Relaxed structures: NaAg2AlF6

Hydrostatic pressure was applied to NaAg2AlF6. The atoms and the lattice relaxed at each pressure.

NaAg2AlF6 (Fm-3m), at 1.5 GPa, relaxed in HSE06 (VASP):
{"group": "Fm-3m", "cell": {"a": 7.942}, "sites": [["Ag", "8c", 0.25, 0.25, 0.25], ["Al", "4b", 0, 0, 0.5], ["F", "24e", 0, 0, 0.2733], ["Na", "4a", 0, 0, 0]]}

NaAg2AlF6 (Fm-3m), at 1.5 GPa, relaxed in PBEsol (Quantum ESPRESSO):
{"group": "Fm-3m", "cell": {"a": 7.873}, "sites": [["Ag", "8c", 0.25, 0.25, 0.25], ["Al", "4b", 0, 0, 0.5], ["F", "24e", 0, 0, 0.2713], ["Na", "4a", 0, 0, 0]]}

NaAg2AlF6 (Fm-3m), at 1.5 GPa, relaxed in r2SCAN (VASP):
{"group": "Fm-3m", "cell": {"a": 7.835}, "sites": [["Ag", "8c", 0.25, 0.25, 0.25], ["Al", "4b", 0, 0, 0.5], ["F", "24e", 0, 0, 0.2712], ["Na", "4a", 0, 0, 0]]}

NaAg2AlF6 (Fm-3m), at 3 GPa, relaxed in HSE06 (VASP):
{"group": "Fm-3m", "cell": {"a": 7.887}, "sites": [["Ag", "8c", 0.25, 0.25, 0.25], ["Al", "4b", 0, 0, 0.5], ["F", "24e", 0, 0, 0.2725], ["Na", "4a", 0, 0, 0]]}

NaAg2AlF6 (Fm-3m), at 3 GPa, relaxed in PBEsol (Quantum ESPRESSO):
{"group": "Fm-3m", "cell": {"a": 7.823}, "sites": [["Ag", "8c", 0.25, 0.25, 0.25], ["Al", "4b", 0, 0, 0.5], ["F", "24e", 0, 0, 0.2705], ["Na", "4a", 0, 0, 0]]}

NaAg2AlF6 (Fm-3m), at 3 GPa, relaxed in r2SCAN (VASP):
{"group": "Fm-3m", "cell": {"a": 7.79}, "sites": [["Ag", "8c", 0.25, 0.25, 0.25], ["Al", "4b", 0, 0, 0.5], ["F", "24e", 0, 0, 0.2705], ["Na", "4a", 0, 0, 0]]}

NaAg2AlF6 (Fm-3m), at 4.5 GPa, relaxed in HSE06 (VASP):
{"group": "Fm-3m", "cell": {"a": 7.837}, "sites": [["Ag", "8c", 0.25, 0.25, 0.25], ["Al", "4b", 0, 0, 0.5], ["F", "24e", 0, 0, 0.2717], ["Na", "4a", 0, 0, 0]]}

NaAg2AlF6 (Fm-3m), at 4.5 GPa, relaxed in PBEsol (Quantum ESPRESSO):
{"group": "Fm-3m", "cell": {"a": 7.778}, "sites": [["Ag", "8c", 0.25, 0.25, 0.25], ["Al", "4b", 0, 0, 0.5], ["F", "24e", 0, 0, 0.2699], ["Na", "4a", 0, 0, 0]]}

NaAg2AlF6 (Fm-3m), at 4.5 GPa, relaxed in r2SCAN (VASP):
{"group": "Fm-3m", "cell": {"a": 7.749}, "sites": [["Ag", "8c", 0.25, 0.25, 0.25], ["Al", "4b", 0, 0, 0.5], ["F", "24e", 0, 0, 0.2699], ["Na", "4a", 0, 0, 0]]}

NaAg2AlF6 (Fm-3m), at 6 GPa, relaxed in HSE06 (VASP):
{"group": "Fm-3m", "cell": {"a": 7.793}, "sites": [["Ag", "8c", 0.25, 0.25, 0.25], ["Al", "4b", 0, 0, 0.5], ["F", "24e", 0, 0, 0.271], ["Na", "4a", 0, 0, 0]]}

NaAg2AlF6 (Fm-3m), at 6 GPa, relaxed in PBEsol (Quantum ESPRESSO):
{"group": "Fm-3m", "cell": {"a": 7.737}, "sites": [["Ag", "8c", 0.25, 0.25, 0.25], ["Al", "4b", 0, 0, 0.5], ["F", "24e", 0, 0, 0.2693], ["Na", "4a", 0, 0, 0]]}

NaAg2AlF6 (Fm-3m), at 6 GPa, relaxed in r2SCAN (VASP):
{"group": "Fm-3m", "cell": {"a": 7.71}, "sites": [["Ag", "8c", 0.25, 0.25, 0.25], ["Al", "4b", 0, 0, 0.5], ["F", "24e", 0, 0, 0.2694], ["Na", "4a", 0, 0, 0]]}
